Computed properties of BaBiAs (P21/m)

This crystal was derived from BaSbAs (P21/m) by replacing Sb by Bi.

Our DFT code relaxed the cell in r2SCAN, with our DFT code's soft PAW datasets, plane waves to 500 eV, Gaussian smearing of 0.1 eV. A copy was also relaxed with PBEsol (our DFT code).

Computing times, on virtual CPUs of a shared AMD EPYC server
Method | k-points | One run
r2SCAN (our DFT code) | 9×9×4 | 2.1 min on 1 CPU
r2SCAN (GPAW) | 9×9×4 | not given
PBEsol (our DFT code) | 9×9×4 | 66 s on 1 CPU
mBEEF (VASP) | 9×9×4 | not given
r2SCAN+SOC (our DFT code) | 9×9×4 | 2.1 min on 2 CPUs
HISS (our DFT code) | 9×9×4 | 65 s on 8 CPUs
HSE06 (our DFT code) | 9×9×4 | 75 s on 8 CPUs
One run is the wall time to compute the 6-atom cell from scratch, at fixed geometry with those k-points, plus any analysis of its bands, orbitals and charges, which differs between methods.

The density of states is a broadened average over interpolated bands, and can be 20% or more from the value at the Fermi level itself.

The crystal is monoclinic (P21/m). Its primitive cell in extended XYZ format, in Å:
6
Lattice="4.7269 0 -0.0254 0 4.4032 0 -2.1364 0 9.8527" pbc="T T T"
As 0.224 3.302 9.186
As 2.366 1.101 0.641
Bi 2.348 3.302 4.787
Bi 0.243 1.101 5.04
Ba 0.014 3.302 1.918
Ba 2.576 1.101 7.909

At 0 K, the hybrid HSE06 in our DFT code finds no imaginary vibration at the zone centre. The machine-learned potential SevenNet-0 relaxes the crystal into a higher symmetry, or very nearly so.

Property | r2SCAN | PBEsol
Formation energy (eV/atom) | −0.901 | −0.773
Volume per atom (Å³) | 34.14 | 32.39
Density of states at E_F (states/eV per atom) | 0.33 | 0.36

It has no band gap in r2SCAN, and the states at the Fermi level are mainly Bi p and As p. It has none in HISS or HSE06 either. With 12×12×6 k-points in place of 9×9×4, r2SCAN gives a density of states at E_F of 0.38 states/eV per atom.